Relaxed structures: GaAlBN3

In GaAlBN3, every Al atom was replaced by Sc or In. Each began in the structure of GaAlBN3, and the atoms and the lattice relaxed within its symmetry.

GaAlBN3 (P3m1), unstable to distortion according to a learned potential, relaxed in LDA (VASP):
{"group": "P3m1", "cell": {"a": 2.948, "c": 7.226}, "sites": [["Al", "1c", "2/3", "1/3", 0.3206], ["B", "1a", 0, 0, 0.9907], ["Ga", "1b", "1/3", "2/3", 0.6785], ["N", "1a", 0, 0, 0.7836], ["N", "1b", "1/3", "2/3", 0.4153], ["N", "1c", "2/3", "1/3", 0.0613]]}

GaAlBN3 (P3m1), unstable to distortion according to a learned potential, relaxed in r2SCAN (VASP):
{"group": "P3m1", "cell": {"a": 2.975, "c": 7.265}, "sites": [["Al", "1c", "2/3", "1/3", 0.321], ["B", "1a", 0, 0, 0.9903], ["Ga", "1b", "1/3", "2/3", 0.6786], ["N", "1a", 0, 0, 0.7833], ["N", "1b", "1/3", "2/3", 0.414], ["N", "1c", "2/3", "1/3", 0.0628]]}

GaScBN3 (P3m1), unstable to distortion according to a learned potential, relaxed in LDA (VASP):
{"group": "P3m1", "cell": {"a": 3.047, "c": 7.597}, "sites": [["B", "1a", 0, 0, 0.9782], ["Ga", "1b", "1/3", "2/3", 0.6886], ["N", "1a", 0, 0, 0.781], ["N", "1b", "1/3", "2/3", 0.4392], ["N", "1c", "2/3", "1/3", 0.0434], ["Sc", "1c", "2/3", "1/3", 0.3195]]}

GaScBN3 (P3m1), unstable to distortion according to a learned potential, relaxed in r2SCAN (VASP):
{"group": "P3m1", "cell": {"a": 3.098, "c": 7.651}, "sites": [["B", "1a", 0, 0, 0.9765], ["Ga", "1b", "1/3", "2/3", 0.6892], ["N", "1a", 0, 0, 0.7805], ["N", "1b", "1/3", "2/3", 0.4392], ["N", "1c", "2/3", "1/3", 0.044], ["Sc", "1c", "2/3", "1/3", 0.3207]]}

GaInBN3 (P3m1), unstable to distortion according to a learned potential, relaxed in LDA (VASP):
{"group": "P3m1", "cell": {"a": 3.074, "c": 7.721}, "sites": [["B", "1a", 0, 0, 0.9745], ["Ga", "1b", "1/3", "2/3", 0.6889], ["In", "1c", "2/3", "1/3", 0.3147], ["N", "1a", 0, 0, 0.7834], ["N", "1b", "1/3", "2/3", 0.4487], ["N", "1c", "2/3", "1/3", 0.0398]]}

GaInBN3 (P3m1), unstable to distortion according to a learned potential, relaxed in r2SCAN (VASP):
{"group": "P3m1", "cell": {"a": 3.119, "c": 7.77}, "sites": [["B", "1a", 0, 0, 0.9731], ["Ga", "1b", "1/3", "2/3", 0.6894], ["In", "1c", "2/3", "1/3", 0.316], ["N", "1a", 0, 0, 0.7828], ["N", "1b", "1/3", "2/3", 0.4483], ["N", "1c", "2/3", "1/3", 0.0405]]}

GaScBN3 (P3m1), held on the lattice of GaAlBN3, relaxed in LDA (VASP):
{"group": "P3m1", "cell": {"a": 2.948, "c": 7.226}, "sites": [["B", "1a", 0, 0, 0.983], ["Ga", "1b", "1/3", "2/3", 0.6892], ["N", "1a", 0, 0, 0.7811], ["N", "1b", "1/3", "2/3", 0.4386], ["N", "1c", "2/3", "1/3", 0.041], ["Sc", "1c", "2/3", "1/3", 0.3171]]}

GaScBN3 (P3m1), held on the lattice of GaAlBN3, relaxed in r2SCAN (VASP):
{"group": "P3m1", "cell": {"a": 2.975, "c": 7.266}, "sites": [["B", "1a", 0, 0, 0.9816], ["Ga", "1b", "1/3", "2/3", 0.6897], ["N", "1a", 0, 0, 0.7808], ["N", "1b", "1/3", "2/3", 0.4389], ["N", "1c", "2/3", "1/3", 0.0413], ["Sc", "1c", "2/3", "1/3", 0.3177]]}
